Relaxed structures from a DFT study of W on Li's site in LiTaO3 (R3c)

They can include metastable forms and reference structures, such as a clean host or a free molecule. Learned potentials proposed many of the starting structures, and made any amorphous part.

A periodic cell (Li37O114Ta38W, atomic moments summing to 0.9 μB), relaxed in r2SCAN:
190
Lattice="7.706 10.3812 4.6005 12.8434 -1.483 -4.6005 -5.1374 11.8642 -4.6005" pbc="T T T"
W 7.832 10.342 -8.756
O 6.103 10.481 -7.527
O 8.516 11.841 -7.387
O 8.553 8.929 -7.332
Li 5.105 8.885 -6.837
Li 10.388 8.866 -6.767
Li 7.658 13.454 -6.801
Ta 10.22 5.944 -6.186
Ta 2.565 10.365 -6.164
Ta 10.273 14.782 -6.203
Ta 7.735 10.414 -6.066
O 12.188 2.986 -5.206
O 9.256 4.608 -5.214
O 6.793 5.732 -5.215
O 11.914 5.711 -5.224
O 4.499 7.481 -5.228
O 9.651 7.479 -5.18
O 1.57 9.048 -5.215
O 6.705 9.06 -5.174
O 11.83 9.07 -5.213
O -0.915 10.172 -5.231
O 4.218 10.176 -5.214
O 1.926 11.906 -5.217
O 12.201 11.92 -5.209
O 4.122 13.507 -5.214
O 9.246 13.529 -5.176
O 6.772 14.624 -5.217
O 11.927 14.622 -5.214
O 9.653 16.372 -5.218
O 11.868 17.976 -5.21
O 9.376 10.253 -5.115
O 6.997 11.92 -5.12
Li 10.265 2.988 -4.565
Li 2.578 7.416 -4.554
Li 7.715 7.419 -4.554
Li 12.819 7.406 -4.574
Li -0.009 11.869 -4.566
Li 7.731 16.3 -4.569
Li 12.873 16.332 -4.566
Li 5.103 11.868 -4.524
Li 10.29 11.911 -4.521
Ta 10.223 0.023 -3.9
Ta 7.691 4.448 -3.862
Ta 12.825 4.472 -3.888
Ta -0.003 8.893 -3.865
Ta 5.141 8.9 -3.861
Ta -2.668 13.262 -3.899
Ta 2.562 13.356 -3.864
Ta 12.844 13.376 -3.882
Ta 10.267 17.779 -3.889
Ta 15.445 17.937 -3.921
Ta 10.28 8.912 -3.842
Ta 7.688 13.346 -3.845
O 8.628 -0.194 -2.917
O 5.78 1.526 -2.896
O 10.912 1.515 -2.915
O 3.576 3.126 -2.919
O 8.702 3.116 -2.918
O 13.831 3.16 -2.901
O 6.054 4.24 -2.91
O 11.181 4.232 -2.921
O 3.218 5.984 -2.911
O 8.349 5.981 -2.916
O 13.48 5.993 -2.927
O 1.006 7.572 -2.918
O 6.133 7.569 -2.904
O 11.281 7.581 -2.896
O -1.625 8.699 -2.895
O 3.482 8.688 -2.913
O 8.63 8.696 -2.898
O 13.756 8.698 -2.916
O 0.636 10.437 -2.921
O 5.769 10.432 -2.898
O 10.947 10.433 -2.874
O 16.045 10.432 -2.923
O -1.607 12.007 -2.904
O 3.568 12.028 -2.911
O 8.711 12.043 -2.884
O 13.853 12.037 -2.909
O 0.901 13.141 -2.922
O 11.204 13.147 -2.912
O 16.338 13.149 -2.899
O 6.04 13.172 -2.873
O -1.984 14.872 -2.892
O 3.201 14.878 -2.909
O 8.341 14.892 -2.898
O 13.501 14.901 -2.923
O 1.001 16.485 -2.902
O 6.134 16.466 -2.909
O 11.303 16.488 -2.923
O 16.457 16.518 -2.916
O 3.495 17.585 -2.923
O 8.631 17.584 -2.91
O 13.812 17.652 -2.92
O 10.908 19.336 -2.927
Li -0.01 5.95 -2.252
Li 10.273 5.934 -2.28
Li 15.386 5.906 -2.257
Li 2.564 10.382 -2.274
Li -0.039 14.83 -2.289
Li 10.282 14.844 -2.268
Li 15.43 14.881 -2.289
Li 7.742 19.261 -2.264
Li 7.69 1.489 -2.232
Li 5.138 5.922 -2.25
Li 7.703 10.387 -2.248
Li 12.852 10.387 -2.249
Li 5.112 14.838 -2.234
Ta 5.182 20.672 -1.654
Ta 0.018 2.99 -1.602
Ta 10.266 2.954 -1.581
Ta 2.566 7.413 -1.568
Ta 7.702 7.406 -1.568
Ta 12.845 7.412 -1.569
Ta 17.922 7.429 -1.632
Ta -0.02 11.881 -1.584
Ta 5.134 11.873 -1.561
Ta 10.289 11.868 -1.561
Ta 15.394 11.878 -1.589
Ta 7.705 16.312 -1.563
Ta 12.871 16.348 -1.593
Ta 5.114 2.944 -1.546
Ta 2.56 16.344 -1.549
O 1.899 -0.003 -0.72
O 4.158 19.386 -0.661
O 1.672 20.667 -0.695
O 4.116 1.645 -0.597
O 1.65 2.738 -0.635
O 6.779 2.758 -0.61
O 4.488 4.501 -0.608
O 9.615 4.49 -0.621
O 1.561 6.084 -0.62
O 6.703 6.089 -0.606
O 11.846 6.075 -0.624
O 4.213 7.215 -0.61
O 9.357 7.199 -0.619
O 14.501 7.209 -0.626
O 1.911 8.948 -0.619
O 7.061 8.946 -0.624
O 12.211 8.947 -0.614
O 17.328 8.971 -0.648
O 4.12 10.545 -0.613
O 9.276 10.549 -0.613
O 14.423 10.542 -0.612
O 19.655 10.451 -0.57
O 1.635 11.665 -0.621
O 6.786 11.654 -0.618
O 11.937 11.672 -0.6
O 17.088 11.652 -0.632
O 4.485 13.392 -0.589
O 9.645 13.407 -0.608
O 14.765 13.387 -0.603
O 1.572 14.998 -0.604
O 6.709 14.988 -0.592
O 11.852 15.025 -0.617
O 4.219 16.095 -0.609
O 9.351 16.114 -0.604
O 7.053 17.849 -0.614
O 1.944 17.871 -0.61
Li 5.137 8.908 0.008
Li 10.276 8.896 -0.007
Li 15.403 8.881 0.046
Li 7.717 13.335 0.028
Li 2.565 13.357 0.037
Li 2.562 4.416 0.067
Li 7.688 4.442 0.058
Li 12.846 13.363 0.058
Li 5.12 17.782 0.074
Ta 5.124 5.928 0.73
Ta 10.268 5.889 0.699
Ta 2.538 10.401 0.703
Ta 7.707 10.371 0.726
Ta 12.857 10.385 0.728
Ta 5.142 14.834 0.737
Ta 10.302 14.838 0.716
O 10.958 7.443 1.644
O 6.039 10.188 1.648
O 3.488 5.73 1.689
O 5.776 7.472 1.683
O 8.713 9.028 1.651
O 3.55 9.058 1.674
O 13.854 9.059 1.684
O 11.201 10.16 1.668
O 8.35 11.905 1.674
O 6.133 13.489 1.708
O 8.638 14.618 1.696
O 5.785 16.357 1.694
Li 7.701 7.4 2.309
Li 5.108 11.852 2.281
Li 10.278 11.853 2.323

A periodic cell (Li37O114Ta38W, charge +2, atomic moments summing to 2.8 μB), relaxed in r2SCAN:
190
Lattice="7.706 10.3812 4.6005 12.8434 -1.483 -4.6005 -5.1374 11.8642 -4.6005" pbc="T T T"
W 7.707 10.381 -8.978
O 8.382 8.961 -7.58
O 6.139 10.506 -7.58
O 8.597 11.677 -7.579
Li 5.117 8.881 -6.872
Li 10.299 8.888 -6.87
Li 7.701 13.371 -6.871
Ta 10.291 5.933 -6.169
Ta 2.562 10.365 -6.169
Ta 10.265 14.843 -6.169
Ta 7.706 10.381 -6.081
O 12.2 3.012 -5.23
O 9.273 4.614 -5.221
O 6.79 5.722 -5.228
O 11.926 5.727 -5.218
O 4.501 7.468 -5.231
O 9.627 7.476 -5.242
O 6.724 9.039 -5.214
O 1.566 9.054 -5.216
O 11.833 9.062 -5.229
O -0.923 10.175 -5.229
O 4.231 10.172 -5.242
O 9.361 10.201 -5.216
O 1.929 11.909 -5.222
O 7.036 11.905 -5.216
O 12.2 11.918 -5.229
O 4.13 13.504 -5.227
O 9.263 13.496 -5.24
O 6.786 14.615 -5.231
O 11.918 14.622 -5.222
O 9.628 16.363 -5.218
O 11.843 17.957 -5.228
Li 10.28 2.985 -4.578
Li 2.57 7.412 -4.568
Li 7.714 7.395 -4.553
Li 12.845 7.416 -4.568
Li 0.015 11.848 -4.577
Li 5.117 11.866 -4.552
Li 10.288 11.879 -4.552
Li 7.704 16.312 -4.568
Li 12.823 16.306 -4.577
Ta 10.185 0.053 -3.919
Ta 7.719 4.449 -3.887
Ta 12.848 4.445 -3.872
Ta -0.007 8.895 -3.872
Ta 5.117 8.893 -3.866
Ta 10.287 8.883 -3.866
Ta 2.561 13.334 -3.887
Ta -2.478 13.396 -3.919
Ta 7.711 13.366 -3.866
Ta 12.835 13.358 -3.886
Ta 15.409 17.692 -3.919
Ta 10.274 17.802 -3.872
O 8.611 -0.188 -2.925
O 5.777 1.533 -2.927
O 10.926 1.51 -2.933
O 3.571 3.129 -2.927
O 8.713 3.116 -2.932
O 13.856 3.117 -2.929
O 6.057 4.244 -2.926
O 11.196 4.228 -2.928
O 3.214 5.988 -2.929
O 8.349 5.976 -2.926
O 13.487 5.975 -2.923
O 0.998 7.578 -2.92
O 6.136 7.578 -2.923
O 11.279 7.564 -2.922
O -1.661 8.687 -2.93
O 3.479 8.696 -2.924
O 8.629 8.688 -2.93
O 13.757 8.689 -2.929
O 0.631 10.436 -2.928
O 5.777 10.429 -2.931
O 10.918 10.425 -2.924
O 16.053 10.428 -2.929
O -1.587 12.028 -2.931
O 3.568 12.026 -2.925
O 8.71 12.028 -2.929
O 13.844 12.023 -2.925
O 0.91 13.141 -2.933
O 6.062 13.142 -2.924
O 11.198 13.142 -2.926
O 16.333 13.136 -2.926
O -1.901 14.882 -2.926
O 3.214 14.878 -2.927
O 8.359 14.886 -2.924
O 13.493 14.887 -2.933
O 1.006 16.476 -2.925
O 6.145 16.469 -2.927
O 11.289 16.482 -2.927
O 16.405 16.45 -2.923
O 3.492 17.588 -2.928
O 8.631 17.592 -2.922
O 13.777 17.606 -2.932
O 10.921 19.341 -2.931
Li 7.689 1.492 -2.255
Li 5.136 5.939 -2.268
Li 10.274 5.922 -2.275
Li 15.395 5.919 -2.272
Li -0.003 5.95 -2.272
Li 2.56 10.384 -2.274
Li 7.705 10.38 -2.268
Li 12.835 10.375 -2.268
Li 0.016 14.837 -2.254
Li 5.144 14.825 -2.268
Li 10.281 14.833 -2.274
Li 15.409 14.81 -2.255
Li 7.723 19.27 -2.272
Ta 0.039 3.025 -1.638
Ta 5.157 2.991 -1.607
Ta 10.276 2.954 -1.585
Ta 2.563 7.41 -1.574
Ta 7.706 7.414 -1.581
Ta 12.849 7.411 -1.574
Ta 17.909 7.418 -1.638
Ta -0.01 11.868 -1.585
Ta 5.137 11.863 -1.581
Ta 10.275 11.863 -1.581
Ta 15.38 11.867 -1.607
Ta 2.581 16.282 -1.607
Ta 7.705 16.319 -1.574
Ta 12.852 16.319 -1.584
Ta 5.17 20.698 -1.638
O 1.892 0.028 -0.652
O 19.58 10.522 -0.651
O 1.648 20.594 -0.652
O 4.14 1.63 -0.633
O 1.662 2.761 -0.642
O 6.781 2.758 -0.628
O 4.49 4.494 -0.624
O 9.628 4.487 -0.628
O 1.559 6.089 -0.626
O 6.697 6.094 -0.624
O 11.841 6.085 -0.629
O 4.211 7.208 -0.62
O 9.355 7.2 -0.625
O 14.498 7.203 -0.627
O 7.067 8.947 -0.629
O 12.203 8.941 -0.621
O 1.919 8.95 -0.63
O 17.328 8.958 -0.642
O 4.128 10.545 -0.623
O 9.27 10.544 -0.627
O 14.415 10.54 -0.622
O 1.641 11.665 -0.628
O 6.784 11.653 -0.629
O 11.924 11.651 -0.625
O 17.069 11.668 -0.634
O 4.499 13.4 -0.626
O 9.638 13.4 -0.625
O 14.771 13.393 -0.628
O 1.567 14.994 -0.626
O 6.706 14.996 -0.619
O 11.851 14.992 -0.626
O 4.215 16.111 -0.624
O 9.361 16.11 -0.63
O 1.911 17.846 -0.634
O 7.064 17.853 -0.628
O 4.129 19.426 -0.641
Li 7.698 4.449 0.022
Li 2.568 4.468 0.031
Li 5.14 8.9 0.004
Li 10.272 8.897 0.003
Li 15.395 8.886 0.031
Li 7.707 13.343 0.003
Li 12.847 13.338 0.022
Li 2.574 13.352 0.022
Li 5.155 17.785 0.031
Ta 5.133 5.928 0.718
Ta 10.268 5.901 0.697
Ta 2.544 10.4 0.697
Ta 7.705 10.38 0.712
Ta 12.847 10.379 0.717
Ta 5.135 14.834 0.717
Ta 10.302 14.84 0.696
O 3.487 5.721 1.68
O 5.774 7.467 1.678
O 10.933 7.451 1.666
O 3.553 9.052 1.669
O 8.711 9.053 1.666
O 13.851 9.059 1.682
O 6.052 10.175 1.665
O 11.195 10.167 1.679
O 8.354 11.917 1.664
O 6.146 13.511 1.679
O 8.63 14.642 1.667
O 5.778 16.366 1.68
Li 7.707 7.419 2.279
Li 5.138 11.862 2.275
Li 10.27 11.863 2.273

A periodic cell (Li37O114Ta38W, charge +4, atomic moments summing to 0.9 μB), relaxed in r2SCAN:
190
Lattice="7.706 10.3812 4.6005 12.8434 -1.483 -4.6005 -5.1374 11.8642 -4.6005" pbc="T T T"
W 7.651 10.362 -9.055
O 8.333 8.98 -7.654
O 6.189 10.554 -7.658
O 8.57 11.552 -7.694
Li 5.109 8.886 -6.885
Li 10.285 8.877 -6.901
Li 7.7 13.363 -6.886
Ta 10.317 5.927 -6.171
Ta 2.555 10.356 -6.181
Ta 10.257 14.847 -6.181
Ta 7.71 10.366 -6.073
O 4.501 7.474 -5.257
O 9.625 7.475 -5.269
O 11.827 9.06 -5.254
O 4.236 10.17 -5.273
O 9.369 10.2 -5.25
O 7.039 11.902 -5.258
O 12.197 11.922 -5.25
O 9.259 13.488 -5.268
O 6.789 14.607 -5.254
O 12.198 2.997 -5.239
O 9.283 4.611 -5.225
O 6.795 5.718 -5.248
O 11.939 5.726 -5.227
O 6.721 9.024 -5.247
O 1.56 9.058 -5.229
O -0.947 10.19 -5.233
O 1.93 11.908 -5.236
O 4.125 13.507 -5.244
O 11.917 14.622 -5.24
O 9.635 16.368 -5.235
O 11.869 17.978 -5.236
Li 10.293 3.004 -4.606
Li 2.564 7.414 -4.582
Li 7.717 7.388 -4.554
Li 12.848 7.411 -4.578
Li 0.035 11.829 -4.615
Li 5.116 11.866 -4.566
Li 10.288 11.881 -4.557
Li 7.705 16.317 -4.582
Li 12.812 16.317 -4.617
Ta 10.12 0.098 -3.953
Ta -2.427 13.42 -3.977
Ta 7.738 4.449 -3.906
Ta 12.848 4.436 -3.879
Ta -0.013 8.898 -3.885
Ta 5.11 8.891 -3.881
Ta 10.294 8.875 -3.881
Ta 2.553 13.327 -3.904
Ta 7.713 13.37 -3.883
Ta 12.829 13.374 -3.908
Ta 15.443 17.605 -3.92
Ta 10.283 17.806 -3.886
O 10.933 1.51 -2.959
O -1.676 8.674 -2.954
O 8.629 8.685 -2.955
O 13.745 8.69 -2.955
O 0.624 10.44 -2.951
O 5.773 10.429 -2.954
O -1.601 12.019 -2.958
O 8.712 12.027 -2.952
O 0.898 13.146 -2.957
O 6.062 13.134 -2.95
O 13.5 14.891 -2.954
O 11.301 16.485 -2.953
O 13.788 17.619 -2.956
O 10.922 19.357 -2.955
O 8.6 -0.167 -2.933
O 5.771 1.534 -2.945
O 3.571 3.136 -2.946
O 8.712 3.109 -2.948
O 13.862 3.106 -2.948
O 6.058 4.247 -2.94
O 11.194 4.224 -2.947
O 3.214 5.995 -2.948
O 8.349 5.974 -2.94
O 13.48 5.966 -2.93
O 0.993 7.587 -2.932
O 6.138 7.582 -2.945
O 11.279 7.559 -2.94
O 3.476 8.696 -2.943
O 10.912 10.424 -2.947
O 16.048 10.421 -2.95
O 3.562 12.028 -2.94
O 13.843 12.022 -2.944
O 11.2 13.144 -2.943
O 16.337 13.129 -2.949
O -1.909 14.863 -2.93
O 3.212 14.878 -2.937
O 8.361 14.884 -2.944
O 16.4 16.402 -2.914
O 1.008 16.489 -2.939
O 6.154 16.469 -2.948
O 3.497 17.583 -2.949
O 8.645 17.594 -2.935
Li 10.278 5.922 -2.299
Li 15.346 5.889 -2.292
Li 0.008 5.981 -2.297
Li 5.143 5.965 -2.285
Li 2.553 10.379 -2.325
Li 7.703 10.38 -2.289
Li 12.809 10.374 -2.283
Li 5.159 14.813 -2.289
Li 10.282 14.841 -2.311
Li 0.028 14.85 -2.257
Li 7.733 19.257 -2.295
Li 7.67 1.504 -2.246
Li 15.406 14.774 -2.24
Ta 0.075 3.082 -1.707
Ta 17.797 7.436 -1.748
Ta 5.18 20.677 -1.687
Ta 10.28 2.94 -1.605
Ta 5.169 3.019 -1.647
Ta 2.561 7.409 -1.588
Ta 7.709 7.419 -1.6
Ta 12.852 7.414 -1.588
Ta -0.054 11.877 -1.625
Ta 5.135 11.864 -1.602
Ta 10.273 11.865 -1.601
Ta 15.354 11.865 -1.646
Ta 2.595 16.271 -1.639
Ta 7.709 16.321 -1.591
Ta 12.871 16.34 -1.614
O 1.762 0.034 -0.658
O 4.126 1.604 -0.681
O 14.505 7.199 -0.653
O 1.913 8.955 -0.652
O 7.066 8.952 -0.653
O 17.354 8.96 -0.651
O 1.627 11.685 -0.655
O 17.092 11.672 -0.685
O 14.783 13.392 -0.651
O 1.91 17.882 -0.676
O 7.07 17.86 -0.653
O 1.65 2.759 -0.639
O 6.773 2.752 -0.647
O 4.491 4.49 -0.627
O 9.63 4.481 -0.644
O 1.554 6.089 -0.645
O 6.688 6.106 -0.638
O 11.843 6.091 -0.639
O 4.205 7.215 -0.626
O 9.353 7.199 -0.639
O 12.203 8.938 -0.63
O 19.667 10.445 -0.644
O 4.12 10.548 -0.638
O 9.266 10.546 -0.644
O 14.42 10.541 -0.631
O 11.923 11.641 -0.646
O 6.779 11.653 -0.649
O 4.509 13.405 -0.646
O 9.644 13.402 -0.641
O 1.561 15.009 -0.647
O 6.711 15 -0.63
O 11.866 14.998 -0.648
O 4.214 16.119 -0.63
O 9.365 16.112 -0.65
O 4.115 19.449 -0.636
O 1.714 20.748 -0.613
Li 5.149 8.913 -0.106
Li 10.263 8.9 -0.057
Li 7.713 13.335 -0.071
Li 2.565 4.496 0.016
Li 7.686 4.453 -0.013
Li 15.371 8.871 0.018
Li 12.858 13.325 -0.021
Li 2.582 13.385 -0.022
Li 5.197 17.774 0.002
Ta 2.489 10.453 0.623
Ta 10.346 14.855 0.647
Ta 5.135 5.934 0.705
Ta 10.268 5.877 0.66
Ta 7.706 10.385 0.685
Ta 12.846 10.382 0.703
Ta 5.139 14.835 0.704
O 6.045 10.171 1.647
O 8.349 11.921 1.642
O 8.647 14.658 1.648
O 3.485 5.714 1.663
O 10.919 7.444 1.669
O 5.785 7.478 1.693
O 3.503 9.048 1.65
O 8.699 9.053 1.65
O 13.851 9.059 1.665
O 11.187 10.175 1.679
O 6.145 13.503 1.683
O 5.786 16.363 1.669
Li 7.72 7.38 2.178
Li 5.115 11.877 2.181
Li 10.28 11.876 2.187

A periodic cell (Li15O48Ta16W, charge -1), relaxed in r2SCAN:
80
Lattice="5.1374 -8.8982 0 -5.1374 -8.8982 0 -5.1374 -2.9661 -9.201" pbc="T T T"
Li -7.666 -16.347 -9.182
Li -2.568 -16.273 -9.175
Li -5.191 -11.889 -9.132
Ta -5.189 -14.863 -8.623
Ta -2.563 -10.414 -8.427
Ta -7.739 -10.349 -8.414
Ta -5.125 -5.903 -8.441
O -4.125 -16.132 -7.497
O -6.793 -15.066 -7.514
O -1.647 -14.994 -7.513
O -4.532 -13.314 -7.507
O -6.735 -11.704 -7.504
O -4.247 -10.599 -7.503
O -1.919 -8.864 -7.51
O -7.026 -8.812 -7.48
O -4.146 -7.254 -7.498
O -4.208 -19.41 -7.401
O -1.637 -11.723 -7.389
O -4.455 -4.419 -7.434
Li -5.119 -8.913 -6.999
Li -0.022 -8.856 -6.857
Li -2.621 -13.368 -6.846
Li -2.538 -4.464 -6.842
Ta -2.645 -16.288 -6.207
Ta -5.121 -11.937 -6.205
Ta -0.001 -11.862 -6.206
Ta -2.538 -7.384 -6.192
O -3.536 -8.789 -5.274
O -3.564 -17.612 -5.174
O -3.223 -14.761 -5.205
O -6.155 -13.205 -5.206
O -0.99 -13.172 -5.17
O -3.51 -12.089 -5.179
O -5.829 -10.352 -5.248
O -0.642 -10.333 -5.181
O -0.914 -7.62 -5.201
O -6.066 -7.514 -5.207
O -3.195 -5.88 -5.215
O -3.508 -3.168 -5.172
Li 0.037 -14.738 -4.595
Li -2.549 -10.418 -4.599
Li 2.542 -10.399 -4.576
Li -0.003 -5.926 -4.509
Ta -5.162 -8.86 -4.117
Ta -0.028 -8.923 -3.856
Ta -2.575 -4.425 -3.855
Ta -2.528 -13.37 -3.848
O -4.152 -7.407 -2.98
O -1.73 -17.932 -2.905
O -1.524 -14.724 -2.904
O -4.175 -13.582 -2.881
O 0.93 -13.593 -2.921
O -1.937 -11.823 -2.896
O -4.234 -10.324 -2.944
O 0.972 -10.235 -2.886
O -1.686 -9.11 -2.91
O 0.605 -7.376 -2.885
O -1.529 -5.723 -2.888
O -1.919 -2.887 -2.902
Li -0.022 -11.922 -2.28
Li 2.481 -7.356 -2.253
Li -0.027 -3.069 -2.287
Li -2.378 -7.376 -2.221
Ta 0.09 -15.028 -1.634
Ta -2.696 -10.369 -1.611
Ta 2.567 -10.314 -1.582
W -5.08 -8.827 -1.635
Ta 0.009 -5.927 -1.529
O -0.605 -13.372 -0.577
O -3.57 -11.724 -0.58
O 1.581 -11.685 -0.6
O -0.975 -10.6 -0.587
O 1.864 -8.857 -0.573
O -3.211 -8.729 -0.591
O -0.992 -7.233 -0.571
O -3.447 -6.095 -0.561
O 1.659 -6.146 -0.586
O -0.637 -4.371 -0.603
O -0.86 -1.635 -0.607
O -1.052 -16.272 -0.544

A periodic cell (Li15O48Ta16W, atomic moments summing to 0.9 μB), relaxed in r2SCAN:
80
Lattice="5.1374 -8.8982 0 -5.1374 -8.8982 0 -5.1374 -2.9661 -9.201" pbc="T T T"
Li -7.679 -16.34 -9.197
Li -5.174 -11.866 -9.16
Li -2.536 -16.28 -9.131
Ta -5.188 -14.817 -8.565
Ta -2.547 -10.411 -8.455
Ta -5.108 -5.897 -8.464
Ta -7.708 -10.356 -8.405
O -4.118 -16.119 -7.502
O -6.785 -15.037 -7.498
O -1.628 -14.995 -7.521
O -4.497 -13.303 -7.509
O -6.702 -11.701 -7.502
O -4.208 -10.587 -7.504
O -1.91 -8.852 -7.525
O -7.018 -8.801 -7.495
O -4.133 -7.243 -7.495
O -4.448 -4.41 -7.454
O -4.18 -19.407 -7.402
O -1.606 -11.705 -7.417
Li -5.121 -8.896 -7.057
Li -5.136 -17.752 -6.874
Li -2.545 -4.434 -6.852
Li -2.577 -13.356 -6.842
Ta -2.616 -16.28 -6.205
Ta -5.1 -11.925 -6.197
Ta 0.012 -11.865 -6.216
Ta -2.538 -7.386 -6.204
O -3.553 -17.601 -5.175
O -3.199 -14.753 -5.21
O -6.135 -13.198 -5.205
O -0.98 -13.169 -5.182
O -3.49 -12.076 -5.191
O -5.829 -10.357 -5.244
O -0.616 -10.329 -5.187
O -3.503 -8.791 -5.235
O -6.052 -7.56 -5.213
O -0.907 -7.609 -5.211
O -3.199 -5.902 -5.192
O -3.488 -3.182 -5.191
Li 0.015 -14.781 -4.576
Li -2.496 -10.445 -4.626
Li 2.536 -10.407 -4.62
Li 0.019 -5.911 -4.514
Ta -5.119 -8.906 -4.117
Ta -2.516 -13.365 -3.851
Ta -0.029 -8.889 -3.886
Ta -2.57 -4.431 -3.873
O -1.518 -14.692 -2.892
O -4.172 -13.586 -2.897
O 0.935 -13.545 -2.893
O -1.916 -11.81 -2.913
O -4.245 -10.404 -2.946
O 0.991 -10.215 -2.893
O -1.686 -9.089 -2.923
O -4.346 -7.358 -2.922
O 0.62 -7.372 -2.895
O -1.535 -5.727 -2.889
O -1.929 -2.887 -2.919
O -1.636 -17.931 -2.842
Li -0.038 -3.094 -2.37
Li -0.045 -11.876 -2.293
Li 2.514 -7.362 -2.273
Li -2.422 -7.354 -2.228
Ta 0.097 -14.887 -1.576
Ta -2.669 -10.366 -1.633
Ta 2.506 -10.37 -1.596
W -5.015 -8.91 -1.609
Ta 0.019 -5.926 -1.542
O -0.987 -16.247 -0.602
O -0.614 -13.341 -0.573
O -3.543 -11.708 -0.569
O 1.593 -11.703 -0.597
O -0.942 -10.596 -0.594
O 1.905 -8.864 -0.582
O -3.195 -8.732 -0.569
O -0.985 -7.228 -0.577
O 1.677 -6.153 -0.602
O -3.435 -6.079 -0.562
O -0.616 -4.373 -0.604
O -0.872 -1.621 -0.638

A periodic cell (Li15O48Ta16W, charge +5), relaxed in HSE06:
80
Lattice="5.1374 -8.8982 0 -5.1374 -8.8982 0 -5.1374 -2.9661 -9.201" pbc="T T T"
Li -7.623 -16.28 -9.175
Li -2.639 -16.259 -9.179
Li -5.145 -11.95 -9.183
W 0.003 -11.868 -8.997
Ta -7.542 -10.294 -8.469
Ta -2.726 -10.283 -8.466
Ta -5.144 -6.121 -8.473
Ta -5.139 -14.828 -8.438
O -4.247 -19.603 -7.611
O -1.45 -11.676 -7.608
O -4.575 -4.315 -7.613
O -4.104 -16.131 -7.501
O -6.782 -15.069 -7.502
O -1.623 -15.038 -7.497
O -4.521 -13.278 -7.508
O -6.714 -11.683 -7.494
O -4.227 -10.567 -7.463
O -7.038 -8.85 -7.464
O -1.929 -8.867 -7.503
O -4.141 -7.278 -7.469
Li -5.14 -17.759 -6.928
Li -7.671 -13.357 -6.926
Li -2.594 -13.37 -6.932
Li -5.136 -8.898 -6.693
Ta -2.59 -16.316 -6.139
Ta -5.123 -11.885 -6.137
Ta -2.561 -7.396 -6.138
Ta -0.002 -11.866 -5.979
O -3.614 -17.629 -5.207
O -3.214 -14.792 -5.171
O -6.133 -13.183 -5.17
O -0.975 -13.221 -5.168
O -3.479 -12.111 -5.197
O -5.737 -10.342 -5.201
O -0.685 -10.342 -5.17
O -3.582 -8.697 -5.199
O -6.09 -7.649 -5.195
O -0.931 -7.617 -5.168
O -3.182 -5.853 -5.204
O -3.477 -3.133 -5.169
Li -5.139 -14.829 -4.653
Li -2.656 -10.37 -4.644
Li -7.651 -10.312 -4.647
Li -5.102 -6.012 -4.642
Ta -2.589 -13.436 -3.878
Ta -5.14 -8.898 -3.859
Ta -0.063 -8.841 -3.88
Ta -2.489 -4.422 -3.876
O -1.649 -18.028 -2.912
O -4.209 -13.566 -2.879
O 0.956 -13.518 -2.886
O -1.907 -11.866 -2.89
O -4.109 -10.207 -2.908
O 0.954 -10.211 -2.887
O -4.516 -7.352 -2.91
O 0.629 -7.369 -2.88
O -1.559 -5.757 -2.878
O -1.572 -14.673 -2.839
O -1.643 -9.1 -2.84
O -1.916 -2.92 -2.843
Li -2.568 -16.339 -2.38
Li -5.116 -11.85 -2.39
Li -2.589 -7.402 -2.389
Li 0 -11.865 -2.212
Ta 0.114 -14.711 -1.675
Ta -2.519 -10.545 -1.683
Ta 2.407 -10.345 -1.679
Ta 0.001 -5.935 -1.633
O -0.834 -16.348 -0.553
O -0.596 -13.326 -0.592
O -3.611 -11.675 -0.589
O 1.568 -11.647 -0.59
O -0.971 -10.613 -0.589
O -3.465 -8.894 -0.558
O 1.979 -8.824 -0.596
O -1.003 -7.271 -0.606
O -3.492 -6.186 -0.588
O 1.657 -6.133 -0.603
O -0.657 -4.394 -0.608
O -0.836 -1.453 -0.555
